Trigonal LaIr2O6 from first principles

The starting structure is a calculated one from the Alexandria database (agm005709779).

Method
Structure relaxed by r2SCAN in the program VASP. Also run on that structure: SCAN+rVV10 (VASP). Relaxed separately: PBEsol (GPAW) and the machine-learned potential SevenNet-0.

Computing times, on virtual CPUs of a shared Intel Xeon server
Method | k-points | One run
r2SCAN (VASP) | 7×7×7 | not given
r2SCAN (GPAW) | 7×7×7 | 3.8 min on 8 CPUs
PBEsol (GPAW) | 7×7×7 | 2 min on 6 CPUs
SCAN+rVV10 (VASP) | 7×7×7 | not given
HSE06 (VASP) | 6×6×6 | not given
SevenNet-0 | n/a | under 1 s on 1 CPU
One run is the wall time to compute the 9-atom cell from scratch, at fixed geometry with those k-points, plus any analysis of its bands, orbitals and charges, which differs between methods. HSE06 (VASP) takes its exact exchange from every second k-point along each axis.

r2SCAN often misses the gap of magnetic compounds like this one. SCAN+rVV10 is the meta-GGA SCAN with nonlocal correlation for dispersion forces. The density of states is a broadened average over interpolated bands, and can be 20% or more from the value at the Fermi level itself. Bulk LaIr2O6 was computed with parallel spins. At its relaxed geometry under PBEsol, one antiparallel start ends about 65 meV per magnetic atom higher, and no other order was tried.

Properties
Property | r2SCAN | PBEsol | SevenNet-0 | SCAN+rVV10
Formation energy (eV/atom) | −1.669 | −1.533 | −1.552 | n/a
Spin moment per atom (μB) | 0.33 | 0.31 | n/a | 0.33
Volume per atom (Å³) | 13.71 | 13.40 | 13.82 | n/a
Bulk modulus (GPa) | n/a | n/a | 118 | n/a
Density of states at E_F (states/eV per atom) | 0.19 | 0.49 | n/a | 0.26

It has no band gap in r2SCAN, and the states at the Fermi level are mainly Ir d and O p.

Stability
At 0 K, SevenNet-0 finds no imaginary vibration in a supercell of 72 atoms.

Structure
data_LaIr2O6
_symmetry_space_group_name_H-M 'P-31m'
_symmetry_Int_Tables_number 162
_cell_length_a 5.284
_cell_length_b 5.284
_cell_length_c 5.103
_cell_angle_alpha 90
_cell_angle_beta 90
_cell_angle_gamma 120
loop_
_atom_site_label
_atom_site_fract_x
_atom_site_fract_y
_atom_site_fract_z
O1 0 0.3659 0.2908
La1 0 0 0
Ir1 0.3333 0.6667 0.5